Relaxed structures: Pd3Zn2O8

Films of Pd3Zn2O8 were cut with (100) or (110) faces. Each has the bulk's composition, and bare surfaces. Indices refer to the conventional cell of the ordered crystal (C2/m). The in-plane lattice was held at the bulk's, and all atoms relaxed.

Pd3Zn2O8 (C2/m), relaxed in r2SCAN+rVV10:
{"group": "C2/m", "cell": {"a": 9.606, "b": 5.9, "c": 5.188, "beta": 100.88}, "sites": [["O", "4i", 0.1078, 0, 0.3667], ["O", "4i", 0.1107, 0.5, 0.3876], ["O", "8j", 0.1227, 0.2286, 0.86], ["Pd", "2a", 0, 0, 0], ["Pd", "4h", 0, 0.2512, 0.5], ["Zn", "4i", 0.1994, 0.5, 0.0835]]}

The (100) surface of Pd3Zn2O8 (C2/m), 9.4 Å film, relaxed in HSE06:
26
Lattice="5.9035 0 0 0 5.1517 0 0 0 21.4652" pbc="T T F"
Zn 0 4.253 7.143
O 1.624 0.034 7.208
O 4.28 0.034 7.208
O 0 2.371 7.244
O 2.952 2.544 7.333
Pd 1.475 1.646 8.318
Pd 4.429 1.646 8.318
Pd 2.952 4.246 8.314
O 0 0.806 9.296
O 2.952 0.799 9.328
O 1.593 3.305 9.457
O 4.31 3.305 9.457
Zn 0 4.31 10.364
Zn 2.952 3.143 11.101
O 1.359 4.149 12.008
O 4.545 4.149 12.008
O 0 1.503 12.137
O 2.952 1.496 12.169
Pd 1.477 0.656 13.147
Pd 4.426 0.656 13.147
Pd 0 3.207 13.152
O 0 4.909 14.132
O 2.952 5.082 14.221
O 1.328 2.268 14.257
O 4.575 2.268 14.257
Zn 2.952 3.2 14.323

The (100) surface of Pd3Zn2O8 (C2/m), 9.4 Å film, relaxed in PBEsol:
26
Lattice="5.9152 0 0 0 5.1973 0 0 0 21.4652" pbc="T T F"
O 1.622 0.028 7.217
O 4.293 0.028 7.217
O 0 2.401 7.266
O 2.958 2.555 7.35
Zn 0 4.285 7.293
Pd 1.478 1.65 8.345
Pd 4.437 1.65 8.345
Pd 2.958 4.275 8.336
O 0 0.794 9.333
O 2.958 0.791 9.364
O 1.589 3.32 9.491
O 4.326 3.32 9.491
Zn 0 4.332 10.361
Zn 2.958 3.187 11.104
O 1.369 4.199 11.975
O 4.546 4.199 11.975
O 0 1.531 12.101
O 2.958 1.528 12.132
Pd 1.479 0.671 13.12
Pd 4.436 0.671 13.12
Pd 0 3.244 13.129
O 0 4.964 14.115
O 1.335 2.294 14.248
O 4.58 2.294 14.248
Zn 2.958 3.234 14.173
O 2.958 5.118 14.2

The (100) surface of Pd3Zn2O8 (C2/m), 9.4 Å film, relaxed in r2SCAN:
26
Lattice="5.9184 0 0 0 5.1962 0 0 0 21.4652" pbc="T T F"
O 1.62 0.01 7.201
O 4.299 0.01 7.201
O 0 2.382 7.244
Zn 0 4.265 7.235
O 2.959 2.542 7.329
Pd 1.478 1.634 8.333
Pd 4.441 1.634 8.333
Pd 2.959 4.26 8.321
O 0 0.768 9.321
O 2.959 0.774 9.362
O 1.584 3.31 9.483
O 4.335 3.31 9.483
Zn 0 4.32 10.374
Zn 2.959 3.197 11.091
O 1.376 4.207 11.982
O 4.543 4.207 11.982
O 0 1.547 12.103
O 2.959 1.554 12.145
Pd 1.481 0.687 13.133
Pd 4.437 0.687 13.133
Pd 0 3.258 13.144
O 0 4.976 14.136
Zn 2.959 3.252 14.23
O 2.959 5.135 14.221
O 1.339 2.312 14.264
O 4.579 2.312 14.264

The (100) surface of Pd3Zn2O8 (C2/m), 9.4 Å film, relaxed in r2SCAN+rVV10:
26
Lattice="5.8997 0 0 0 5.1881 0 0 0 21.4652" pbc="T T F"
O 1.615 0.005 7.214
O 4.285 0.005 7.214
O 0 2.369 7.253
O 2.95 2.533 7.338
Zn 0 4.249 7.256
Pd 1.473 1.626 8.346
Pd 4.426 1.626 8.346
Pd 2.95 4.248 8.333
O 0 0.764 9.337
O 2.95 0.766 9.382
O 1.574 3.3 9.491
O 4.326 3.3 9.491
Zn 0 4.309 10.378
Zn 2.95 3.197 11.087
O 1.376 4.206 11.975
O 4.523 4.206 11.975
O 0 1.552 12.083
O 2.95 1.553 12.128
Pd 1.477 0.692 13.119
Pd 4.423 0.692 13.119
Pd 0 3.257 13.132
O 0 4.973 14.128
Zn 2.95 3.257 14.209
O 2.95 5.136 14.212
O 1.335 2.312 14.251
O 4.564 2.312 14.251

The (110) surface of Pd3Zn2O8 (C2/m), 10.0 Å film, relaxed in HSE06:
26
Lattice="5.1516 -0.023 0 -0.9751 5.632 0 0 0 21.9198" pbc="T T F"
O 0.851 4.656 6.326
O 0.016 1.995 6.726
Pd 1.587 3.151 7.137
Zn -0.532 5.629 7.122
O 3.298 4.036 7.821
O 2.53 1.487 7.945
Pd 4.212 2.352 8.411
O 0.807 3.235 8.882
O 0.014 0.703 9.028
Pd 1.652 1.623 9.708
Zn 3.144 4.805 9.923
O 3.267 2.702 10.169
O 1.421 5.611 10.427
O 0.847 1.753 11.493
O 4.154 4.64 11.751
Zn 4.276 2.537 11.997
Pd 1.592 0.11 12.212
O 3.23 1.03 12.892
O 1.462 4.13 13.038
Pd 3.209 4.99 13.509
O 0.713 0.246 13.974
O 4.122 3.306 14.098
Zn 2.8 1.736 14.798
Pd 0.682 4.214 14.783
O 2.252 5.37 15.194
O 1.418 2.708 15.594

The (110) surface of Pd3Zn2O8 (C2/m), 10.0 Å film, relaxed in PBEsol:
26
Lattice="5.1973 0.0001 0 -0.9584 5.5734 0 0 0 21.9198" pbc="T T F"
O 0.862 4.7 6.334
O 0.018 2.009 6.718
Zn 0.434 0.053 7.134
Pd 1.608 3.179 7.143
O 3.336 4.088 7.812
O 2.539 1.526 7.929
Pd 4.25 2.39 8.418
O 0.802 3.256 8.924
O 0.006 0.706 9.043
Pd 1.659 1.642 9.714
Zn 3.2 4.799 9.936
O 3.288 2.726 10.183
O 1.457 5.542 10.401
O 0.865 1.762 11.518
O 4.232 4.578 11.737
Zn 4.319 2.505 11.984
Pd 1.621 0.088 12.206
O 3.274 1.024 12.877
O 1.52 4.047 12.996
Pd 3.269 4.914 13.502
O 0.741 0.205 13.991
O 4.184 3.216 14.107
Zn 2.846 1.678 14.786
Pd 0.714 4.124 14.776
O 2.304 5.295 15.201
O 1.46 2.604 15.586

The (110) surface of Pd3Zn2O8 (C2/m), 10.0 Å film, relaxed in r2SCAN:
26
Lattice="5.1962 0.0116 0 -0.9459 5.597 0 0 0 21.9198" pbc="T T F"
O 0.852 4.69 6.315
O 0.018 1.991 6.707
Zn 0.421 0.024 7.133
Pd 1.607 3.171 7.125
O 3.333 4.092 7.807
O 2.556 1.503 7.928
Pd 4.252 2.391 8.409
O 0.81 3.265 8.897
O 0.014 0.691 9.038
Pd 1.667 1.64 9.71
Zn 3.216 4.812 9.927
O 3.295 2.735 10.185
O 1.482 5.57 10.41
O 0.856 1.773 11.51
O 4.239 4.619 11.735
Zn 4.318 2.542 11.993
Pd 1.616 0.105 12.21
O 3.269 1.055 12.882
O 1.528 4.078 13.023
Pd 3.282 4.963 13.511
O 0.728 0.243 13.991
O 4.201 3.263 14.113
Zn 2.863 1.722 14.787
Pd 0.73 4.172 14.795
O 2.319 5.351 15.213
O 1.485 2.652 15.605

The (110) surface of Pd3Zn2O8 (C2/m), 10.0 Å film, relaxed in r2SCAN+rVV10:
26
Lattice="5.1878 0.0228 0 -0.9323 5.5599 0 0 0 21.9198" pbc="T T F"
O 0.864 4.675 6.318
O 0.019 1.984 6.714
Zn 0.408 0.022 7.139
Pd 1.612 3.156 7.131
O 3.329 4.084 7.811
O 2.56 1.491 7.937
Pd 4.25 2.39 8.417
O 0.813 3.262 8.903
O 0.02 0.686 9.048
Pd 1.669 1.637 9.713
Zn 3.224 4.792 9.93
O 3.293 2.724 10.191
O 1.488 5.528 10.408
O 0.861 1.774 11.511
O 4.244 4.6 11.729
Zn 4.314 2.532 11.99
Pd 1.613 0.105 12.207
O 3.262 1.056 12.872
O 1.537 4.039 13.017
Pd 3.287 4.935 13.502
O 0.721 0.251 13.983
O 4.208 3.241 14.109
Zn 2.874 1.72 14.781
Pd 0.738 4.145 14.789
O 2.33 5.317 15.205
O 1.486 2.627 15.602
